Computed properties of Cu4MgCd3Bi4 (P-43m)

Cu4MgCd3Bi4 was modelled from CuSnBi (F-43m) by replacing 75% of the Sn by Cd in an ordered pattern, then replacing Sn by Mg.

The geometry is from r2SCAN (VASP, 500 eV cutoff) under symmetry constraints. Single-point runs followed with the hybrid HSE06 (VASP). Values from PBEsol (VASP) and the machine-learned potential PET-OMAD-S follow a separate relaxation.

Computing times, on virtual CPUs of a shared Intel Xeon server
Method | k-points | One run
r2SCAN (VASP) | 5×5×5 | not given
r2SCAN (GPAW) | 5×5×5 | 8.5 min on 8 CPUs
PBEsol (VASP) | 5×5×5 | not given
rSCAN (VASP) | 5×5×5 | not given
HSE06 (VASP) | 6×6×6 | not given
PET-OMAD-S | n/a | under 1 s on 1 CPU
One run is the wall time to compute the 12-atom cell from scratch, at fixed geometry with those k-points, plus any analysis of its bands, orbitals and charges, which differs between methods. HSE06 (VASP) takes its exact exchange from every second k-point along each axis.

HSE06 tends to make a metal's bands too wide and its moments too large, so a GGA is often nearer to measurement. The density of states is a broadened average over interpolated bands, and can be 20% or more from the value at the Fermi level itself.

The crystal is cubic (P-43m). Its primitive cell in extended XYZ format, in Å:
12
Lattice="0 6.448 0 6.448 0 0 0 0 -6.448" pbc="T T T"
Cu 6.442 6.442 -6.442
Cu 3.23 6.442 -3.23
Cu 6.442 3.23 -3.23
Cu 3.23 3.23 -6.442
Cd 4.836 4.836 -1.612
Cd 1.612 4.836 -4.836
Cd 4.836 1.612 -4.836
Mg 1.612 1.612 -1.612
Bi 1.612 1.612 -4.836
Bi 4.836 1.612 -1.612
Bi 1.612 4.836 -1.612
Bi 4.836 4.836 -4.836

Property | r2SCAN | HSE06 | PBEsol | PET-OMAD-S
Formation energy (eV/atom) | 0.023 | n/a | 0.026 | 0.021
Volume per atom (Å³) | 22.34 | n/a | 21.86 | 21.81
Bulk modulus (GPa) | n/a | n/a | n/a | 64
Density of states within 0.4 eV of E_F (states/eV per atom) | 0.30 | 0.23 | 0.31 | n/a

It has no band gap in r2SCAN, and the states at the Fermi level are mainly Bi p and Cu d. It has none in HSE06 either.

At 0 K, PET-OMAD-S finds no imaginary vibration at the zone centre. In r2SCAN it is unstable against its elements.